Hexagonal Nb4AuSiC2 from first principles

Nb4AuSiC2 was modelled from Nb4AuAlC2 (P-6m2) by replacing Al by Si.

Structure relaxed by r2SCAN in our DFT code. Relaxed separately: PBEsol (our DFT code).

Computing times, on virtual CPUs of a shared AMD EPYC server
Method | k-points | One run
r2SCAN (our DFT code) | 13×13×3 | 51 s on 1 CPU
PBEsol (our DFT code) | 13×13×3 | 32 s on 1 CPU
TPSS (VASP) | 13×13×3 | not given
HSE06 (our DFT code) | 11×11×3 | 38 s on 6 CPUs
PBEsol+DMFT (w2dynamics) | 16×16×4 | not given
One run is the wall time to compute the 8-atom cell from scratch, at fixed geometry with those k-points, plus any analysis of its bands, orbitals and charges, which differs between methods. DMFT's k-points and times are for primitive cells, which can have fewer atoms, and one run covers its bands and all the iterations of its loop.

The formation energy's elemental references include diamond-cubic C. The resistivity is only the part that phonons cause in a perfect, ordered crystal, by the Boltzmann equation with harmonic phonons and no thermal expansion. In tests, half of 74 compounds measured 1.1 to 2 times r2SCAN's value, or 1.2 to 2.1 times PBEsol's, in part from their defects. A quarter measured more, carbides often several times as much, and a few about a third less than was computed. Spin-orbit coupling is left out, and can matter with Au: in tests with Ta, W, Re, Ir and Pt, leaving it out put the resistivity 4 to 36% low. The mean over directions is the inverse of the mean conductivity, and is near a polycrystal's value.

Hexagonal, P-6m2 (No. 187), with a = 3.220 Å, c = 12.920 Å
C 2h (1/3, 2/3, 0.2595)
Si 1b (0, 0, 1/2)
Nb 2i (2/3, 1/3, 0.3536), 2g (0, 0, 0.1720)
Au 1e (2/3, 1/3, 0)

Property | Method and value
Formation energy (eV/atom) | r2SCAN gives −0.558, PBEsol gives −0.554
Volume per atom (Å³) | r2SCAN gives 14.50, PBEsol gives 14.17
Resistivity from phonons at 300 K (mean over directions), in μΩ cm | r2SCAN gives 57.9, PBEsol gives 50.4
Bulk modulus (GPa) | PBEsol gives 216

It has no band gap in r2SCAN, and the states at the Fermi level are mainly Nb d. It has none in HSE06 either. Dynamical mean-field theory (PBEsol+DMFT in w2dynamics; U = 3 eV and J = 0.48 eV on Nb d) describes the paramagnet at 600 K. Such results depend on U and J. The paramagnet is a Fermi liquid. It has a mass enhancement of 1.1 and no large unscreened d moment.

At 0 K, r2SCAN finds no imaginary vibration in a supercell of 400 atoms.